Relaxed structures: Ta4W3Ir

The amount of Hf in Ta4W3Ir was varied, by putting it in place of one Ta atom (next to 8 W) in cells of 48, 32 and 16 atoms. In each cell the atoms and the lattice relaxed.

Ta4W3Ir (Pmmm), relaxed in PBEsol (our DFT code):
{"group": "Pmmm", "cell": {"a": 3.227, "b": 4.513, "c": 8.98}, "sites": [["Ir", "1h", 0.5, 0.5, 0.5], ["Ta", "1a", 0, 0, 0], ["Ta", "1c", 0, 0, 0.5], ["Ta", "2r", 0, 0.5, 0.2501], ["W", "1f", 0.5, 0.5, 0], ["W", "2s", 0.5, 0, 0.2541]]}

Ta4W3Ir (Pmmm), relaxed in TPSS (VASP):
{"group": "Pmmm", "cell": {"a": 3.239, "b": 4.535, "c": 9.02}, "sites": [["Ir", "1h", 0.5, 0.5, 0.5], ["Ta", "1a", 0, 0, 0], ["Ta", "1c", 0, 0, 0.5], ["Ta", "2r", 0, 0.5, 0.2496], ["W", "1f", 0.5, 0.5, 0], ["W", "2s", 0.5, 0, 0.2538]]}

Ta4W3Ir (Pmmm), relaxed in HSE06 (our DFT code):
{"group": "Pmmm", "cell": {"a": 3.223, "b": 4.546, "c": 9.045}, "sites": [["Ir", "1h", 0.5, 0.5, 0.5], ["Ta", "1a", 0, 0, 0], ["Ta", "1c", 0, 0, 0.5], ["Ta", "2r", 0, 0.5, 0.2496], ["W", "1f", 0.5, 0.5, 0], ["W", "2s", 0.5, 0, 0.2546]]}

Ta4W3Ir (Pmmm), relaxed in HSE12s (our DFT code):
{"group": "Pmmm", "cell": {"a": 3.22, "b": 4.541, "c": 9.037}, "sites": [["Ir", "1h", 0.5, 0.5, 0.5], ["Ta", "1a", 0, 0, 0], ["Ta", "1c", 0, 0, 0.5], ["Ta", "2r", 0, 0.5, 0.2497], ["W", "1f", 0.5, 0.5, 0], ["W", "2s", 0.5, 0, 0.2547]]}

Hf substituting for Ta (next to 8 W) in Ta4W3Ir (Pmmm), 4.17% Hf, relaxed in r2SCAN (our DFT code):
{"group": "Cmmm", "cell": {"a": 9.092, "b": 18.084, "c": 9.727}, "sites": [["Hf", "2a", 0, 0, 0], ["Ir", "4f", 0.25, 0.25, 0.5], ["Ir", "8m", 0.25, 0.25, 0.1663], ["Ta", "2b", 0, 0.5, 0], ["Ta", "4i", 0, 0.25, 0], ["Ta", "4k", 0, 0, 0.3337], ["Ta", "4l", 0, 0.5, 0.3336], ["Ta", "8n", 0, 0.2498, 0.3333], ["Ta", "8p", 0.2496, 0.3751, 0], ["Ta", "16r", 0.2497, 0.3749, 0.3335], ["W", "4h", 0.25, 0.5, 0.5], ["W", "4j", 0, 0.127, 0.5], ["W", "4j", 0, 0.3728, 0.5], ["W", "8n", 0, 0.1282, 0.1683], ["W", "8n", 0, 0.3726, 0.1667], ["W", "8o", 0.2474, 0.5, 0.1683]]}

Hf substituting for Ta (next to 8 W) in Ta4W3Ir (Pmmm), 4.17% Hf, relaxed in PBEsol (our DFT code):
{"group": "Cmmm", "cell": {"a": 9.041, "b": 17.978, "c": 9.685}, "sites": [["Hf", "2a", 0, 0, 0], ["Ir", "4f", 0.25, 0.25, 0.5], ["Ir", "8m", 0.25, 0.25, 0.1664], ["Ta", "2b", 0, 0.5, 0], ["Ta", "4i", 0, 0.2499, 0], ["Ta", "4k", 0, 0, 0.3337], ["Ta", "4l", 0, 0.5, 0.3336], ["Ta", "8n", 0, 0.2498, 0.3333], ["Ta", "8p", 0.2495, 0.375, 0], ["Ta", "16r", 0.2497, 0.3748, 0.3335], ["W", "4h", 0.2499, 0.5, 0.5], ["W", "4j", 0, 0.1269, 0.5], ["W", "4j", 0, 0.3729, 0.5], ["W", "8n", 0, 0.128, 0.1682], ["W", "8n", 0, 0.3727, 0.1667], ["W", "8o", 0.2476, 0.5, 0.1681]]}

Hf substituting for Ta (next to 8 W) in Ta4W3Ir (Pmmm), 4.17% Hf, relaxed in HSE06 (our DFT code):
{"group": "Cmmm", "cell": {"a": 9.09, "b": 18.095, "c": 9.692}, "sites": [["Hf", "2a", 0, 0, 0], ["Ir", "4f", 0.25, 0.25, 0.5], ["Ir", "8m", 0.25, 0.25, 0.1666], ["Ta", "2b", 0, 0.5, 0], ["Ta", "4i", 0, 0.25, 0], ["Ta", "4k", 0, 0, 0.3336], ["Ta", "4l", 0, 0.5, 0.3336], ["Ta", "8n", 0, 0.2498, 0.3333], ["Ta", "8p", 0.2496, 0.3752, 0], ["Ta", "16r", 0.2497, 0.3751, 0.3335], ["W", "4h", 0.25, 0.5, 0.5], ["W", "4j", 0, 0.1271, 0.5], ["W", "4j", 0, 0.3728, 0.5], ["W", "8n", 0, 0.1284, 0.1684], ["W", "8n", 0, 0.3724, 0.1667], ["W", "8o", 0.2472, 0.5, 0.1683]]}

Hf substituting for Ta (next to 8 W) in Ta4W3Ir (Pmmm), 4.17% Hf, relaxed in HSE12s (our DFT code):
{"group": "Cmmm", "cell": {"a": 9.084, "b": 18.084, "c": 9.678}, "sites": [["Hf", "2a", 0, 0, 0], ["Ir", "4f", 0.25, 0.25, 0.5], ["Ir", "8m", 0.25, 0.25, 0.1668], ["Ta", "2b", 0, 0.5, 0], ["Ta", "4i", 0, 0.25, 0], ["Ta", "4k", 0, 0, 0.3336], ["Ta", "4l", 0, 0.5, 0.3335], ["Ta", "8n", 0, 0.2498, 0.3334], ["Ta", "8p", 0.2496, 0.3752, 0], ["Ta", "16r", 0.2497, 0.3751, 0.3336], ["W", "4h", 0.25, 0.5, 0.5], ["W", "4j", 0, 0.1271, 0.5], ["W", "4j", 0, 0.3727, 0.5], ["W", "8n", 0, 0.1285, 0.1685], ["W", "8n", 0, 0.3724, 0.1667], ["W", "8o", 0.2471, 0.5, 0.1683]]}

Hf substituting for Ta (next to 8 W) in Ta4W3Ir (Pmmm), 6.25% Hf, relaxed in r2SCAN (our DFT code):
{"group": "Fmmm", "cell": {"a": 9.102, "b": 12.968, "c": 18.098}, "sites": [["Hf", "4a", 0, 0, 0], ["Ir", "16k", 0.25, 0.1247, 0.25], ["Ta", "4b", 0, 0, 0.5], ["Ta", "8c", 0, 0.25, 0.25], ["Ta", "8h", 0, 0.25, 0], ["Ta", "8i", 0, 0, 0.25], ["Ta", "16j", 0.25, 0.25, 0.1252], ["Ta", "16n", 0.2498, 0, 0.3751], ["W", "16m", 0, 0.1247, 0.3726], ["W", "16m", 0, 0.1262, 0.1283], ["W", "16o", 0.2474, 0.1259, 0.5]]}

Hf substituting for Ta (next to 8 W) in Ta4W3Ir (Pmmm), 6.25% Hf, relaxed in PBEsol (our DFT code):
{"group": "Fmmm", "cell": {"a": 9.051, "b": 12.895, "c": 18.003}, "sites": [["Hf", "4a", 0, 0, 0], ["Ir", "16k", 0.25, 0.1247, 0.25], ["Ta", "4b", 0, 0, 0.5], ["Ta", "8c", 0, 0.25, 0.25], ["Ta", "8h", 0, 0.2499, 0.5], ["Ta", "8i", 0, 0, 0.25], ["Ta", "16j", 0.25, 0.25, 0.1252], ["Ta", "16n", 0.2497, 0, 0.375], ["W", "16m", 0, 0.1248, 0.3727], ["W", "16m", 0, 0.1261, 0.1281], ["W", "16o", 0.2476, 0.1259, 0.5]]}

Hf substituting for Ta (next to 8 W) in Ta4W3Ir (Pmmm), 6.25% Hf, relaxed in HSE06 (our DFT code):
{"group": "Fmmm", "cell": {"a": 9.097, "b": 12.933, "c": 18.101}, "sites": [["Hf", "4a", 0, 0, 0], ["Ir", "16k", 0.25, 0.1246, 0.25], ["Ta", "4b", 0, 0, 0.5], ["Ta", "8c", 0, 0.25, 0.25], ["Ta", "8h", 0, 0.2499, 0], ["Ta", "8i", 0, 0, 0.2501], ["Ta", "16j", 0.25, 0.25, 0.1251], ["Ta", "16n", 0.2498, 0, 0.3753], ["W", "16m", 0, 0.1248, 0.3725], ["W", "16m", 0, 0.1262, 0.1284], ["W", "16o", 0.2472, 0.126, 0.5]]}

Hf substituting for Ta (next to 8 W) in Ta4W3Ir (Pmmm), 6.25% Hf, relaxed in HSE12s (our DFT code):
{"group": "Fmmm", "cell": {"a": 9.091, "b": 12.916, "c": 18.089}, "sites": [["Hf", "4a", 0, 0, 0], ["Ir", "16k", 0.25, 0.1246, 0.25], ["Ta", "4b", 0, 0, 0.5], ["Ta", "8c", 0, 0.25, 0.25], ["Ta", "8h", 0, 0.2499, 0], ["Ta", "8i", 0, 0, 0.2501], ["Ta", "16j", 0.25, 0.25, 0.1251], ["Ta", "16n", 0.2498, 0, 0.3753], ["W", "16m", 0, 0.1248, 0.3725], ["W", "16m", 0, 0.1262, 0.1285], ["W", "16o", 0.2471, 0.126, 0.5]]}

Hf substituting for Ta (next to 8 W) in Ta4W3Ir (Pmmm), 12.5% Hf, relaxed in r2SCAN (our DFT code):
{"group": "Fmmm", "cell": {"a": 6.493, "b": 9.123, "c": 18.103}, "sites": [["Hf", "4a", 0, 0, 0], ["Ir", "8f", 0.25, 0.25, 0.25], ["Ta", "4b", 0, 0, 0.5], ["Ta", "8i", 0, 0, 0.2503], ["Ta", "16m", 0, 0.25, 0.3748], ["W", "8e", 0.25, 0.25, 0], ["W", "16n", 0.2479, 0, 0.3715]]}

Hf substituting for Ta (next to 8 W) in Ta4W3Ir (Pmmm), 12.5% Hf, relaxed in PBEsol (our DFT code):
{"group": "Fmmm", "cell": {"a": 6.467, "b": 9.061, "c": 18.005}, "sites": [["Hf", "4a", 0, 0, 0], ["Ir", "8f", 0.25, 0.25, 0.25], ["Ta", "4b", 0, 0, 0.5], ["Ta", "8i", 0, 0, 0.2502], ["Ta", "16m", 0, 0.2499, 0.3747], ["W", "8e", 0.25, 0.25, 0], ["W", "16n", 0.248, 0, 0.3717]]}

Hf substituting for Ta (next to 8 W) in Ta4W3Ir (Pmmm), 12.5% Hf, relaxed in TPSS (VASP):
{"group": "Fmmm", "cell": {"a": 6.491, "b": 9.103, "c": 18.082}, "sites": [["Hf", "4a", 0, 0, 0], ["Ir", "8f", 0.25, 0.25, 0.25], ["Ta", "4b", 0, 0, 0.5], ["Ta", "8i", 0, 0, 0.2502], ["Ta", "16m", 0, 0.2499, 0.375], ["W", "8e", 0.25, 0.25, 0], ["W", "16n", 0.2481, 0, 0.3718]]}

Hf substituting for Ta (next to 8 W) in Ta4W3Ir (Pmmm), 12.5% Hf, relaxed in HSE06 (our DFT code):
{"group": "Fmmm", "cell": {"a": 6.459, "b": 9.145, "c": 18.1}, "sites": [["Hf", "4a", 0, 0, 0], ["Ir", "8f", 0.25, 0.25, 0.25], ["Ta", "4b", 0, 0, 0.5], ["Ta", "8i", 0, 0, 0.2503], ["Ta", "16m", 0, 0.25, 0.3751], ["W", "8e", 0.25, 0.25, 0], ["W", "16n", 0.2478, 0, 0.3714]]}

Hf substituting for Ta (next to 8 W) in Ta4W3Ir (Pmmm), 12.5% Hf, relaxed in HSE12s (our DFT code):
{"group": "Fmmm", "cell": {"a": 6.452, "b": 9.141, "c": 18.087}, "sites": [["Hf", "4a", 0, 0, 0], ["Ir", "8f", 0.25, 0.25, 0.25], ["Ta", "4b", 0, 0, 0.5], ["Ta", "8i", 0, 0, 0.2503], ["Ta", "16m", 0, 0.25, 0.375], ["W", "8e", 0.25, 0.25, 0], ["W", "16n", 0.2478, 0, 0.3713]]}
